Tetragonal Cu6MgGe from first principles

Cu6MgGe was derived from Ni6InGe (P4/mmm) by replacing Ni by Cu, then replacing In by Mg.

Structure relaxed by r2SCAN in our DFT code. Relaxed separately: the hybrid HSE06 (our DFT code), PBEsol (our DFT code) and the machine-learned potential PET-OMat-S.

Computing times, on virtual CPUs of a shared AMD EPYC server
Method | k-points | One run
r2SCAN (our DFT code) | 10×10×5 | 48 s on 1 CPU
r2SCAN (VASP) | 10×10×5 | not given
PBEsol (our DFT code) | 10×10×5 | 33 s on 1 CPU
r2SCAN+rVV10 (our DFT code) | 10×10×5 | 36 s on 1 CPU
rMS-RPBEl (VASP) | 10×10×5 | not given
HSE06 (our DFT code) | 8×8×4 | 45 s on 6 CPUs
HISS (our DFT code) | 8×8×4 | 43 s on 6 CPUs
PET-OMat-S | n/a | under 1 s on 1 CPU
One run is the wall time to compute the 8-atom cell from scratch, at fixed geometry with those k-points, plus any analysis of its bands, orbitals and charges, which differs between methods.

HSE06 tends to make a metal's bands too wide and its moments too large, so a GGA is often nearer to measurement. The density of states is a broadened average over interpolated bands, and can be 20% or more from the value at the Fermi level itself.

The crystal is tetragonal (P4/mmm). Its primitive cell in JSON:
{"lattice_angstrom": [[3.7314, 0.0, 0.0], [0.0, 3.7314, 0.0], [0.0, 0.0, 7.2518]], "species": ["Cu", "Cu", "Cu", "Cu", "Cu", "Cu", "Ge", "Mg"], "fractional": [[0.0, 0.0, 0.0], [0.0, 0.0, 0.5], [0.0, 0.5, 0.2584], [0.0, 0.5, 0.7416], [0.5, 0.0, 0.2584], [0.5, 0.0, 0.7416], [0.5, 0.5, 0.5], [0.5, 0.5, 0.0]]}

At 0 K, PBEsol finds no imaginary vibration at the zone centre.

Property | r2SCAN | HSE06 | PBEsol | PET-OMat-S
Formation energy (eV/atom) | −0.005 | −0.049 | −0.033 | −0.030
Volume per atom (Å³) | 12.62 | 13.11 | 12.48 | 12.99
Bulk modulus (GPa) | n/a | 107 | 131 | 114
Density of states at E_F (states/eV per atom) | 0.31 | 0.23 | 0.33 | n/a
Shear modulus (GPa) | n/a | n/a | 42 | 33
Debye temperature from elasticity (K) | n/a | n/a | 333 | 298
Highest phonon at Γ (cm⁻¹) | n/a | 285 | 307 | 293

It has no band gap in r2SCAN. It has none in HSE06 or HISS either.